Relaxed structures: Ti2O3

Films of Ti2O3 were cut with (001) or (100) faces. Each has the bulk's composition, and bare surfaces. The in-plane lattice was held at the bulk's, and all atoms relaxed.

The (001) surface of Ti2O3 (Pnma), 8.1 Å film, relaxed in PBEsol (VASP):
20
Lattice="7.7831 0 0 0 2.8203 0 0 0 20.1284" pbc="T T F"
O 5.637 2.115 6.447
Ti 7.443 2.115 6.747
O 3.458 0.705 7.176
O 1.025 0.705 7.379
Ti 5.273 0.705 7.824
Ti 2.44 2.115 8.102
O 6.827 2.115 8.566
O 4.345 2.115 9.114
Ti 0.221 0.705 9.537
O 2.246 0.705 9.513
Ti 4.113 0.705 10.592
O 6.138 0.705 10.615
O 0.453 2.115 11.015
O 2.936 2.115 11.563
Ti 6.332 2.115 12.026
Ti 1.382 0.705 12.305
O 4.917 0.705 12.749
O 7.35 0.705 12.953
Ti 3.551 2.115 13.382
O 1.745 2.115 13.681
